Relaxed structures: BaAl4

The amount of Si in BaAl4 was varied, by putting it in place of one Al atom (4-fold site) in cells of 60, 40 and 25 atoms. In each cell the atoms and the lattice relaxed.

Si substituting for Al (4-fold site) in BaAl4 (I4/mmm), 2.08% Si, relaxed in PBEsol:
{"group": "I222", "cell": {"a": 11.198, "b": 12.752, "c": 19.206}, "sites": [["Al", "2a", 0, 0, 0], ["Al", "2b", 0, 0.5, 0.5], ["Al", "2c", 0, 0, 0.5], ["Al", "4g", 0, 0.2438, 0], ["Al", "4h", 0, 0.2474, 0.5], ["Al", "4i", 0, 0, 0.1676], ["Al", "4i", 0, 0, 0.3352], ["Al", "4j", 0, 0.5, 0.1711], ["Al", "4j", 0, 0.5, 0.3333], ["Al", "8k", 0.001, 0.2485, 0.8325], ["Al", "8k", 0.0013, 0.2478, 0.665], ["Al", "8k", 0.124, 0.3769, 0.0823], ["Al", "8k", 0.1307, 0.3745, 0.4166], ["Al", "8k", 0.1311, 0.1253, 0.2507], ["Al", "8k", 0.1322, 0.3728, 0.7486], ["Al", "8k", 0.1327, 0.123, 0.9156], ["Al", "8k", 0.1357, 0.1234, 0.5823], ["Ba", "8k", 0.2455, 0.3749, 0.9167], ["Ba", "8k", 0.2488, 0.3758, 0.2493], ["Ba", "8k", 0.2495, 0.1261, 0.083], ["Si", "2d", 0, 0.5, 0]]}

Si substituting for Al (4-fold site) in BaAl4 (I4/mmm), 3.12% Si, relaxed in PBEsol:
{"group": "P-4m2", "cell": {"a": 9.042, "c": 11.17}, "sites": [["Al", "1a", 0, 0, 0], ["Al", "1b", 0.5, 0.5, 0], ["Al", "1c", 0.5, 0.5, 0.5], ["Al", "2g", 0, 0.5, 0.4985], ["Al", "2g", 0, 0.5, 0.9974], ["Al", "4h", 0.2478, 0.2478, 0], ["Al", "4i", 0.255, 0.255, 0.5], ["Al", "4j", 0, 0.2464, 0.6254], ["Al", "4j", 0, 0.2481, 0.8654], ["Al", "4k", 0.2492, 0.5, 0.1297], ["Al", "4k", 0.2506, 0.5, 0.366], ["Ba", "4j", 0, 0.2493, 0.2526], ["Ba", "4k", 0.2487, 0.5, 0.7507], ["Si", "1d", 0, 0, 0.5]]}

Si substituting for Al (4-fold site) in BaAl4 (I4/mmm), 5% Si, relaxed in PBEsol:
{"group": "I-4", "cell": {"a": 10.132, "c": 11.098}, "sites": [["Al", "2d", 0, 0.5, 0.75], ["Al", "4e", 0, 0, 0.3812], ["Al", "8g", 0.0962, 0.7945, 0.749], ["Al", "8g", 0.0973, 0.3049, 0.8879], ["Al", "8g", 0.0976, 0.3011, 0.1283], ["Al", "8g", 0.1076, 0.8084, 0.2488], ["Ba", "2a", 0, 0, 0], ["Ba", "8g", 0.1008, 0.2996, 0.494], ["Si", "2c", 0, 0.5, 0.25]]}
